Relaxed structures: BeZnO2

Films of BeZnO2 with (11-20) faces were cut to different thicknesses. Each has the bulk's composition, and bare surfaces. The in-plane lattice was held at the bulk's, and all atoms relaxed.

The (11-20) surface of BeZnO2 (P3m1), 4.5 Å film, relaxed in PBE (Quantum ESPRESSO):
12
Lattice="5.0096 0 0 0 5.1391 0 0 0 15.9713" pbc="T T F"
O 3.423 0.889 6.373
Zn 2.393 4.453 6.517
O 0.515 4.326 6.662
Be 4.872 0.617 6.809
O 0.482 1.661 7.986
Zn 2.528 1.709 7.986
Be 4.987 3.428 7.986
O 3.336 3.468 7.986
Be 4.872 0.617 9.163
O 0.515 4.326 9.309
Zn 2.393 4.453 9.454
O 3.423 0.889 9.598

The (11-20) surface of BeZnO2 (P3m1), 5.9 Å film, relaxed in PBE (Quantum ESPRESSO):
16
Lattice="5.0096 0 0 0 5.1391 0 0 0 17.4569" pbc="T T F"
O 3.423 0.868 6.292
Zn 2.388 4.458 6.496
O 0.523 4.385 6.665
Be 4.868 0.658 6.793
Be 4.882 3.231 7.484
O 0.562 1.821 7.577
Zn 2.497 1.688 7.836
O 3.351 3.446 7.898
O 3.351 0.877 9.559
Zn 2.497 4.258 9.621
O 0.562 4.391 9.88
Be 4.882 0.662 9.973
Be 4.868 3.228 10.664
O 0.523 1.816 10.792
Zn 2.388 1.889 10.961
O 3.423 3.437 11.165

The (11-20) surface of BeZnO2 (P3m1), 7.4 Å film, relaxed in PBE (Quantum ESPRESSO):
20
Lattice="5.0096 0 0 0 5.1391 0 0 0 18.9425" pbc="T T F"
O 3.466 0.883 6.32
Zn 2.417 4.464 6.483
O 0.557 4.359 6.79
Be 4.865 0.625 6.923
Zn 2.479 1.699 7.836
O 3.333 3.443 7.894
O 0.469 1.688 8.037
Be 4.969 3.425 8.011
O 3.312 0.876 9.471
Be 4.945 0.856 9.471
O 0.434 4.241 9.471
Zn 2.433 4.247 9.471
O 0.469 1.688 10.906
Be 4.969 3.425 10.931
O 3.333 3.443 11.048
Zn 2.479 1.699 11.106
Be 4.865 0.625 12.019
O 0.557 4.359 12.153
Zn 2.417 4.464 12.46
O 3.466 0.883 12.623

The (11-20) surface of BeZnO2 (P3m1), 8.9 Å film, relaxed in PBE (Quantum ESPRESSO):
24
Lattice="5.0096 0 0 0 5.1391 0 0 0 20.4281" pbc="T T F"
O 3.489 0.884 6.298
Zn 2.435 4.474 6.488
O 0.579 4.372 6.839
Be 4.874 0.636 6.947
Zn 2.475 1.71 7.789
O 3.344 3.442 7.893
O 0.476 1.707 8.041
Be 4.974 3.41 8.023
O 3.306 0.858 9.406
Be 4.928 0.85 9.53
Zn 2.426 4.241 9.468
O 0.433 4.251 9.539
O 0.433 1.682 10.89
Be 4.928 3.419 10.898
Zn 2.426 1.671 10.96
O 3.306 3.428 11.022
Be 4.974 0.841 12.405
O 0.476 4.277 12.387
O 3.344 0.873 12.535
Zn 2.475 4.28 12.639
Be 4.874 3.205 13.481
O 0.579 1.803 13.589
Zn 2.435 1.904 13.941
O 3.489 3.453 14.13
